Relaxed structures: ZrSnS3Se

One point defect at a time was put into ZrSnS3Se: S vacancy (site 1 of 3); S vacancy (site 3 of 3); S-on-Se antisite. The perfect cell has 24 atoms. Its lattice was held, and the atoms relaxed.

ZrSnS3Se (P3m1), relaxed in PBE+D3(BJ) (VASP):
{"group": "P3m1", "cell": {"a": 3.678, "c": 11.779}, "sites": [["S", "1a", 0, 0, 0.5041], ["S", "1b", "1/3", "2/3", 0.7447], ["S", "1c", "2/3", "1/3", 0.2537], ["Se", "1a", 0, 0, 0.0047], ["Sn", "1b", "1/3", "2/3", 0.3788], ["Zr", "1c", "2/3", "1/3", 0.8641]]}

A neutral S vacancy (site 1 of 3) in ZrSnS3Se (P3m1), 24-atom cell, relaxed in PBE+D3(BJ) (VASP):
23
Lattice="7.3561 0 0 -3.678 6.3705 0 0 0 11.7795" pbc="T T T"
Zr 1.82 1.067 1.565
Zr 5.493 1.071 1.59
Zr -0.025 4.255 1.59
Zr 3.655 4.254 1.551
S -0.013 2.125 2.984
S 3.648 2.146 2.977
S -1.879 5.315 2.977
S 1.829 5.309 2.984
S -0.007 6.369 5.77
S -1.511 2.99 5.854
S 1.862 3.156 5.916
S -3.646 6.357 5.916
Sn 3.838 2.206 7.064
Sn -1.836 5.121 7.064
Sn 1.829 5.309 7.341
Sn 0.193 2.007 7.941
S 3.695 4.231 8.748
S 5.168 1.061 8.83
S -0.179 4.541 8.83
Se 3.653 0.009 11.726
Se 7.326 0.018 11.677
Se 1.803 3.194 11.677
Se 5.503 3.188 11.704

A neutral S vacancy (site 3 of 3) in ZrSnS3Se (P3m1), 24-atom cell, relaxed in PBE+D3(BJ) (VASP):
23
Lattice="7.3561 0 0 -3.678 6.3705 0 0 0 11.7795" pbc="T T T"
Zr 1.826 1.11 1.633
Zr 5.5 1.11 1.633
Zr 3.663 4.298 1.646
Zr -0.015 4.303 1.653
S 3.663 2.168 3.047
S -0.015 2.165 3.07
S -1.857 5.366 3.05
S 1.827 5.366 3.05
S 2.006 3.467 5.813
S 5.32 3.467 5.813
S -0.015 6.323 5.901
Sn -0.015 1.889 6.677
Sn 3.663 2.105 7.313
Sn -1.7 5.185 7.585
Sn 1.67 5.185 7.585
S 1.805 1.003 8.722
S 5.521 1.003 8.722
S -0.015 3.834 8.786
S 3.663 4.226 8.884
Se 3.663 0.04 11.763
Se -0.015 0.051 11.762
Se -1.852 3.235 11.773
Se 1.822 3.235 11.773

A neutral S-on-Se antisite in ZrSnS3Se (P3m1), 24-atom cell, relaxed in PBE+D3(BJ) (VASP):
{"group": "P3m1", "cell": {"a": 7.356, "c": 11.779}, "sites": [["S", "1a", 0, 0, 0.0098], ["S", "1a", 0, 0, 0.4958], ["S", "1b", "1/3", "2/3", 0.7462], ["S", "1c", "2/3", "1/3", 0.2531], ["S", "3d", 0.1671, 0.3342, 0.2544], ["S", "3d", 0.3321, 0.166, 0.7467], ["S", "3d", 0.5004, 0.0009, 0.4963], ["Se", "3d", 0, 0.5, 0.9938], ["Sn", "1c", "2/3", "1/3", 0.6224], ["Sn", "3d", 0.1666, 0.3333, 0.6212], ["Zr", "1b", "1/3", "2/3", 0.1353], ["Zr", "3d", 0.3311, 0.1656, 0.1334]]}
